Computed properties of Ti12In2SnSi (P-6m2)

This crystal was modelled from Ti6InGa (P-6m2; itself made from Ti3In by substitution) by replacing 50% of the Ga by Sn in an ordered pattern, then replacing Ga by Si.

Structure relaxed by PBEsol in a DFT program. Relaxed separately: the machine-learned potential MACE-MPA-0 and r2SCAN.

Computing times, on virtual CPUs of a shared Intel Xeon (Granite Rapids) server
Method | k-points | One run
PBEsol | 6×6×3 | 1.9 min on 1 CPU
r2SCAN | 6×6×3 | 54 s on 1 CPU
MACE-MPA-0 | n/a | under 1 s on 1 CPU
One run is the wall time to compute the 16-atom cell from scratch, at fixed geometry with those k-points, plus any analysis of its bands, orbitals and charges, which differs between methods.

The density of states is a broadened average over interpolated bands, and can be 20% or more from the value at the Fermi level itself.

The crystal is hexagonal (P-6m2). Its primitive cell in POSCAR format:
Ti12In2SnSi
1.0
5.7683 0 0
-2.8842 4.9955 0
0 0 9.345
Ti Sn Si In
12 1 1 2
Direct
0.8359 0.6717 0.9917
0.8359 0.6717 0.5083
0.3283 0.1641 0.9917
0.3283 0.1641 0.5083
0.8359 0.1641 0.9917
0.8359 0.1641 0.5083
0.5031 0.0063 0.25
0.5009 0.0018 0.75
0.9937 0.4969 0.25
0.9982 0.4991 0.75
0.5031 0.4969 0.25
0.5009 0.4991 0.75
0 0 0.25
0 0 0.75
0.3333 0.6667 0.001
0.3333 0.6667 0.499

Property | Method and value
Formation energy (eV/atom) | PBEsol gives −0.292, MACE-MPA-0 gives −0.244, r2SCAN gives −0.285
Volume per atom (Å³) | PBEsol gives 16.83, MACE-MPA-0 gives 17.37, r2SCAN gives 17.30
Density of states within 0.4 eV of E_F (states/eV per atom) | PBEsol gives 1.12, r2SCAN gives 0.99
Highest phonon at Γ (cm⁻¹) | PBEsol gives 281, MACE-MPA-0 gives 238

It has no band gap in PBEsol, and the states at the Fermi level are mainly Ti d.

At 0 K, PBEsol finds no imaginary vibration at the zone centre, though MACE-MPA-0 finds almost no stiffness against one strain.